Computed properties of V4CrRu (P4/mmm)

This crystal was derived from V4WRu (P4/mmm) by replacing W by Cr.

r2SCAN: meta-GGA DFT (VASP), gave the structure
PBEsol: plane-wave DFT (VASP), relaxed for itself
RPA@r2SCAN: random-phase approximation (VASP), at the r2SCAN geometry
MACE-MPA-0: machine-learned potential, relaxed for itself

Computing times, on virtual CPUs of a shared Intel Xeon server
Method | k-points | One run
r2SCAN (VASP) | 13×13×5 | not given
r2SCAN (GPAW) | 13×13×5 | 96 s on 8 CPUs
PBEsol (VASP) | 13×13×5 | not given
MS0 (VASP) | 13×13×5 | not given
RPA@r2SCAN (VASP) | n/a | not given
MACE-MPA-0 | n/a | under 1 s on 1 CPU
One run is the wall time to compute the 6-atom cell from scratch, at fixed geometry with those k-points, plus any analysis of its bands, orbitals and charges, which differs between methods. The RPA's time for a cell covers about twenty starts of its program, on the primitive cell and several k-meshes, which count as one run.

The properties listed below are for a state with no moment on Cr. The RPA's numerical error is about 5 meV per atom in a crystal with a clear gap and 15 in one without, or at times three times that, so it doesn't resolve smaller differences. Its formation energies count from magnetic elements whose own energies can be 0.1 to 0.2 eV per atom off. The density of states is a broadened average over interpolated bands, and can be 20% or more from the value at the Fermi level itself.

The crystal is tetragonal (P4/mmm). Its primitive cell in POSCAR format:
V4CrRu
1.0
2.9422 0 0
0 2.9422 0
0 0 8.9164
V Ru Cr
4 1 1
Direct
0 0 0.3293
0 0 0.6707
0.5 0.5 0.159
0.5 0.5 0.841
0.5 0.5 0.5
0 0 0

Method | Formation energy (eV/atom) | Volume per atom (Å³) | Bulk modulus (GPa) | Density of states at E_F (states/eV per atom)
r2SCAN | −0.214 | 12.86 | n/a | 0.60
PBEsol | −0.226 | 12.60 | n/a | 0.59
RPA@r2SCAN | −0.235 | n/a | n/a | n/a
MACE-MPA-0 | −0.219 | 13.10 | 234 | n/a

It has no band gap in r2SCAN, and the states at the Fermi level are mainly V d and Cr d.

At 0 K, MACE-MPA-0 finds no imaginary vibration in a supercell of 24 atoms.